Relaxed structures: PdNiGe2

Films of PdNiGe2 with (010) faces were cut to different thicknesses. Each has the bulk's composition, and bare surfaces. Indices refer to the conventional cell of the ordered crystal (Pmc21). The in-plane lattice was held at the bulk's, and all atoms relaxed.

PdNiGe2 (Pmc21), relaxed in LDA:
{"group": "Pmc2_1", "cell": {"a": 3.465, "b": 5.947, "c": 5.468}, "sites": [["Ge", "2a", 0, 0.3553, 0.1893], ["Ge", "2b", 0.5, 0.1862, 0.8159], ["Ni", "2b", 0.5, 0.4444, 0.4925], ["Pd", "2a", 0, 0.0662, 0.5023]]}

The (010) surface of PdNiGe2 (Pmc21), 5.9 Å film, relaxed in LDA:
8
Lattice="5.4669 0 0 0 3.4654 0 0 0 18.1595" pbc="T T F"
Pd 2.87 0 6.751
Ge 4.482 1.733 7.194
Ge 0.944 0 8.181
Ni 2.637 1.733 8.739
Ni 5.371 1.733 9.42
Ge 3.678 0 9.978
Ge 1.749 1.733 10.965
Pd 0.136 0 11.408

The (010) surface of PdNiGe2 (Pmc21), 11.9 Å film, relaxed in LDA:
16
Lattice="5.4669 0 0 0 3.4654 0 0 0 24.1064" pbc="T T F"
Pd 2.903 0 6.765
Ge 4.527 1.733 7.186
Ge 0.969 0 8.178
Ni 2.669 1.733 8.751
Ni 5.388 1.733 9.432
Ge 3.745 0 9.934
Ge 1.689 1.733 10.929
Pd 5.445 0 11.682
Pd 2.712 0 12.425
Ge 4.423 1.733 13.177
Ge 1.012 0 14.173
Ni 2.655 1.733 14.675
Ni 5.402 1.733 15.356
Ge 3.702 0 15.929
Ge 1.793 1.733 16.921
Pd 0.169 0 17.341

The (010) surface of PdNiGe2 (Pmc21), 17.8 Å film, relaxed in LDA:
24
Lattice="5.4669 0 0 0 3.4654 0 0 0 30.0534" pbc="T T F"
Pd 2.914 0 6.772
Ge 4.541 1.733 7.186
Ge 0.977 0 8.178
Ni 2.679 1.733 8.755
Ni 5.407 1.733 9.435
Ge 3.758 0 9.928
Ge 1.707 1.733 10.94
Pd 5.454 0 11.674
Pd 2.723 0 12.443
Ge 4.436 1.733 13.17
Ge 1.008 0 14.166
Ni 2.664 1.733 14.687
Ni 5.398 1.733 15.367
Ge 3.742 0 15.888
Ge 1.703 1.733 16.883
Pd 5.456 0 17.611
Pd 2.721 0 18.379
Ge 4.44 1.733 19.114
Ge 1.025 0 20.125
Ni 2.673 1.733 20.619
Ni 5.412 1.733 21.298
Ge 3.711 0 21.875
Ge 1.808 1.733 22.867
Pd 0.18 0 23.282
